Computed properties of Ag2Sn3 (P-3m1)

The starting structure is that of Au3In2 (P-3m1), with In replaced by Ag and Au replaced by Sn.

How was it computed?
The geometry is from PBE (VASP, 450 eV cutoff) under symmetry constraints. Values from the machine-learned potential PET-OMat-S follow a separate relaxation.

Computing times, on virtual CPUs of a shared server
Method | k-points | One run
PBE (VASP) | 9×9×6 | 2.8 min on 1 CPU
LAK (VASP) | 9×9×6 | 9.3 min on 1 CPU
PET-OMat-S | n/a | under 1 s on 1 CPU
One run is the wall time to compute the 5-atom cell from scratch, at fixed geometry with those k-points, plus any analysis of its bands, orbitals and charges, which differs between methods.

A machine-learned potential finds that this structure, once disturbed, distorts and gains at least 10 meV per atom. The density of states is a broadened average over interpolated bands, and can be 20% or more from the value at the Fermi level itself. The k-mesh alone can make changes of about 3% in the density of states, so its trend here is hardly resolved.

Where are the atoms?
The crystal is trigonal (P-3m1). Its primitive cell in POSCAR format:
Ag2Sn3
1.0
2.3329 0 4.0406
2.3329 0 -4.0406
0 6.6982 0
Ag Sn
2 3
Direct
0.6667 0.3333 0.1927
0.3333 0.6667 0.8073
0.6667 0.3333 0.6472
0.3333 0.6667 0.3528
0 0 0

What is known of its stability?
At 0 K, PBE finds almost no stiffness against one strain. In PBE it is unstable against its elements.

What does the calculation predict?
Property | PBE | PET-OMat-S
Formation energy (eV/atom) | 0.068 | 0.056
Volume per atom (Å³) | 25.26 | 25.06
Bulk modulus (GPa) | n/a | 47
Density of states at E_F (states/eV per atom) | 0.45 | n/a
Highest phonon at Γ (cm⁻¹) | 121 | 108

It has no band gap in PBE.